Relaxed structures: HfTi2VSi4

In HfTi2VSi4, every V atom was replaced by Zr, Nb, Mo or Ta. Each began in the structure of HfTi2VSi4, and the atoms and the lattice relaxed within its symmetry.

HfTi2VSi4 (Pmmm), unstable to distortion according to a learned potential, relaxed in r2SCAN:
{"group": "Pmmm", "cell": {"a": 3.595, "b": 4.369, "c": 7.522}, "sites": [["Hf", "1g", 0, 0.5, 0.5], ["Si", "2q", 0, 0, 0.2415], ["Si", "2t", 0.5, 0.5, 0.2348], ["Ti", "1b", 0.5, 0, 0], ["Ti", "1d", 0.5, 0, 0.5], ["V", "1e", 0, 0.5, 0]]}

HfTi2VSi4 (Pmmm), unstable to distortion according to a learned potential, relaxed in PBE:
{"group": "Pmmm", "cell": {"a": 3.612, "b": 4.412, "c": 7.543}, "sites": [["Hf", "1g", 0, 0.5, 0.5], ["Si", "2q", 0, 0, 0.2416], ["Si", "2t", 0.5, 0.5, 0.2345], ["Ti", "1b", 0.5, 0, 0], ["Ti", "1d", 0.5, 0, 0.5], ["V", "1e", 0, 0.5, 0]]}

HfTi2ZrSi4 (Pmmm), unstable to distortion according to a learned potential, relaxed in r2SCAN:
{"group": "Pmmm", "cell": {"a": 3.775, "b": 4.405, "c": 7.723}, "sites": [["Hf", "1g", 0, 0.5, 0.5], ["Si", "2q", 0, 0, 0.2519], ["Si", "2t", 0.5, 0.5, 0.252], ["Ti", "1b", 0.5, 0, 0], ["Ti", "1d", 0.5, 0, 0.5], ["Zr", "1e", 0, 0.5, 0]]}

HfTi2ZrSi4 (Pmmm), unstable to distortion according to a learned potential, relaxed in PBE:
{"group": "Pmmm", "cell": {"a": 3.777, "b": 4.464, "c": 7.724}, "sites": [["Hf", "1g", 0, 0.5, 0.5], ["Si", "2q", 0, 0, 0.2515], ["Si", "2t", 0.5, 0.5, 0.2514], ["Ti", "1b", 0.5, 0, 0], ["Ti", "1d", 0.5, 0, 0.5], ["Zr", "1e", 0, 0.5, 0]]}

HfTi2NbSi4 (Pmmm), unstable to distortion according to a learned potential, relaxed in r2SCAN:
{"group": "Pmmm", "cell": {"a": 3.656, "b": 4.497, "c": 7.567}, "sites": [["Hf", "1g", 0, 0.5, 0.5], ["Nb", "1e", 0, 0.5, 0], ["Si", "2q", 0, 0, 0.2464], ["Si", "2t", 0.5, 0.5, 0.2453], ["Ti", "1b", 0.5, 0, 0], ["Ti", "1d", 0.5, 0, 0.5]]}

HfTi2NbSi4 (Pmmm), unstable to distortion according to a learned potential, relaxed in PBE:
{"group": "Pmmm", "cell": {"a": 3.672, "b": 4.523, "c": 7.591}, "sites": [["Hf", "1g", 0, 0.5, 0.5], ["Nb", "1e", 0, 0.5, 0], ["Si", "2q", 0, 0, 0.2462], ["Si", "2t", 0.5, 0.5, 0.245], ["Ti", "1b", 0.5, 0, 0], ["Ti", "1d", 0.5, 0, 0.5]]}

HfTi2MoSi4 (Pmmm), unstable to distortion according to a learned potential, relaxed in PBE:
{"group": "Pmmm", "cell": {"a": 3.613, "b": 4.501, "c": 7.555}, "sites": [["Hf", "1g", 0, 0.5, 0.5], ["Mo", "1e", 0, 0.5, 0], ["Si", "2q", 0, 0, 0.2441], ["Si", "2t", 0.5, 0.5, 0.2419], ["Ti", "1b", 0.5, 0, 0], ["Ti", "1d", 0.5, 0, 0.5]]}

HfTi2TaSi4 (Pmmm), unstable to distortion according to a learned potential, relaxed in r2SCAN:
{"group": "Pmmm", "cell": {"a": 3.651, "b": 4.494, "c": 7.56}, "sites": [["Hf", "1g", 0, 0.5, 0.5], ["Si", "2q", 0, 0, 0.2458], ["Si", "2t", 0.5, 0.5, 0.2448], ["Ta", "1e", 0, 0.5, 0], ["Ti", "1b", 0.5, 0, 0], ["Ti", "1d", 0.5, 0, 0.5]]}

HfTi2ZrSi4 (Pmmm), held on the lattice of HfTi2VSi4, relaxed in r2SCAN:
{"group": "Pmmm", "cell": {"a": 3.595, "b": 4.369, "c": 7.522}, "sites": [["Hf", "1g", 0, 0.5, 0.5], ["Si", "2q", 0, 0, 0.2517], ["Si", "2t", 0.5, 0.5, 0.2518], ["Ti", "1b", 0.5, 0, 0], ["Ti", "1d", 0.5, 0, 0.5], ["Zr", "1e", 0, 0.5, 0]]}

HfTi2ZrSi4 (Pmmm), held on the lattice of HfTi2VSi4, relaxed in PBE:
{"group": "Pmmm", "cell": {"a": 3.611, "b": 4.412, "c": 7.543}, "sites": [["Hf", "1g", 0, 0.5, 0.5], ["Si", "2q", 0, 0, 0.2514], ["Si", "2t", 0.5, 0.5, 0.2513], ["Ti", "1b", 0.5, 0, 0], ["Ti", "1d", 0.5, 0, 0.5], ["Zr", "1e", 0, 0.5, 0]]}
